Relaxed structures: MgZnO2

Films of MgZnO2 with (010) faces were cut to different thicknesses. Each has the bulk's composition, and bare surfaces. Indices refer to the conventional cell of the ordered crystal (Pmc21). On the hexagonal axes of the simpler crystal in which Mg and Zn aren't told apart, (010) is of the type {10-10}. The in-plane lattice was held at the bulk's, and all atoms relaxed.

The (010) surface of MgZnO2 (Pmc21), 5.7 Å film, relaxed in PBE (VASP):
8
Lattice="5.2328 0 0 0 3.3051 0 0 0 16.7752" pbc="T T F"
O 4.572 0 6.538
Zn 2.741 0 6.882
Mg 5.204 1.653 7.26
O 1.93 1.653 7.506
O 4.546 1.653 9.269
Mg 2.587 1.653 9.515
Zn 0.124 0 9.893
O 1.955 0 10.237

The (010) surface of MgZnO2 (Pmc21), 11.4 Å film, relaxed in PBE (VASP):
16
Lattice="5.2328 0 0 0 3.3051 0 0 0 22.4522" pbc="T T F"
O 4.606 0 6.549
Zn 2.769 0 6.817
Mg 5.209 1.653 7.338
O 1.956 1.653 7.482
O 4.582 1.653 9.292
Mg 2.593 1.653 9.414
Zn 5.193 0 10.235
O 1.982 0 10.287
Zn 2.577 0 12.217
O 4.599 0 12.165
Mg 5.209 1.653 13.038
O 1.966 1.653 13.16
O 4.573 1.653 14.97
Mg 2.593 1.653 15.115
Zn 0.153 0 15.635
O 1.99 0 15.903

The (010) surface of MgZnO2 (Pmc21), 17.0 Å film, relaxed in PBE (VASP):
24
Lattice="5.2328 0 0 0 3.3051 0 0 0 28.1293" pbc="T T F"
O 4.615 0 6.549
Zn 2.777 0 6.809
Mg 5.217 1.653 7.34
O 1.965 1.653 7.474
O 4.591 1.653 9.294
Mg 2.601 1.653 9.404
Zn 5.197 0 10.247
O 1.99 0 10.278
Zn 2.594 0 12.191
O 4.61 0 12.174
O 1.972 1.653 13.15
Mg 5.208 1.653 13.084
Mg 2.592 1.653 15.045
O 4.588 1.653 14.979
Zn 5.211 0 15.938
O 1.993 0 15.956
Zn 2.58 0 17.882
O 4.606 0 17.851
Mg 5.218 1.653 18.726
O 1.975 1.653 18.835
O 4.581 1.653 20.656
Mg 2.6 1.653 20.79
Zn 0.161 0 21.321
O 1.999 0 21.581
